Relaxed structures: Ge4S7Se

Biaxial strain was applied to Ge4S7Se in the (0001) plane. Positive strain is tensile. The atoms and the rest of the lattice relaxed, so that the only stress is the imposed one.

Ge4S7Se (P3m1), +1% biaxial strain in the (0001) plane, relaxed in PBE+D3(BJ) (Quantum ESPRESSO):
{"group": "P3m1", "cell": {"a": 3.468, "c": 22.935}, "sites": [["Ge", "1c", "2/3", "1/3", 0.2533], ["Ge", "1c", "2/3", "1/3", 0.5009], ["Ge", "1c", "2/3", "1/3", 0.7483], ["Ge", "1c", "2/3", "1/3", 0.9954], ["S", "1a", 0, 0, 0.3135], ["S", "1a", 0, 0, 0.5611], ["S", "1a", 0, 0, 0.8086], ["S", "1b", "1/3", "2/3", 0.1929], ["S", "1b", "1/3", "2/3", 0.4406], ["S", "1b", "1/3", "2/3", 0.6881], ["S", "1b", "1/3", "2/3", 0.9349], ["Se", "1a", 0, 0, 0.0625]]}

Ge4S7Se (P3m1), +2% biaxial strain in the (0001) plane, relaxed in PBE+D3(BJ) (Quantum ESPRESSO):
{"group": "P3m1", "cell": {"a": 3.502, "c": 22.718}, "sites": [["Ge", "1c", "2/3", "1/3", 0.2533], ["Ge", "1c", "2/3", "1/3", 0.5009], ["Ge", "1c", "2/3", "1/3", 0.7485], ["Ge", "1c", "2/3", "1/3", 0.9952], ["S", "1a", 0, 0, 0.3137], ["S", "1a", 0, 0, 0.5613], ["S", "1a", 0, 0, 0.8089], ["S", "1b", "1/3", "2/3", 0.1928], ["S", "1b", "1/3", "2/3", 0.4404], ["S", "1b", "1/3", "2/3", 0.688], ["S", "1b", "1/3", "2/3", 0.9345], ["Se", "1a", 0, 0, 0.0624]]}

Ge4S7Se (P3m1), +3% biaxial strain in the (0001) plane, relaxed in PBE+D3(BJ) (Quantum ESPRESSO):
{"group": "P3m1", "cell": {"a": 3.537, "c": 22.499}, "sites": [["Ge", "1c", "2/3", "1/3", 0.2535], ["Ge", "1c", "2/3", "1/3", 0.501], ["Ge", "1c", "2/3", "1/3", 0.7485], ["Ge", "1c", "2/3", "1/3", 0.995], ["S", "1a", 0, 0, 0.314], ["S", "1a", 0, 0, 0.5616], ["S", "1a", 0, 0, 0.8091], ["S", "1b", "1/3", "2/3", 0.1927], ["S", "1b", "1/3", "2/3", 0.4403], ["S", "1b", "1/3", "2/3", 0.6879], ["S", "1b", "1/3", "2/3", 0.934], ["Se", "1a", 0, 0, 0.0624]]}

Ge4S7Se (P3m1), +3% biaxial strain in the (0001) plane, other dimensions held, relaxed in PBE+D3(BJ) (Quantum ESPRESSO):
{"group": "P3m1", "cell": {"a": 3.537, "c": 23.204}, "sites": [["Ge", "1c", "2/3", "1/3", 0.2534], ["Ge", "1c", "2/3", "1/3", 0.501], ["Ge", "1c", "2/3", "1/3", 0.7484], ["Ge", "1c", "2/3", "1/3", 0.9953], ["S", "1a", 0, 0, 0.3123], ["S", "1a", 0, 0, 0.5599], ["S", "1a", 0, 0, 0.8073], ["S", "1b", "1/3", "2/3", 0.1943], ["S", "1b", "1/3", "2/3", 0.442], ["S", "1b", "1/3", "2/3", 0.6894], ["S", "1b", "1/3", "2/3", 0.936], ["Se", "1a", 0, 0, 0.0608]]}
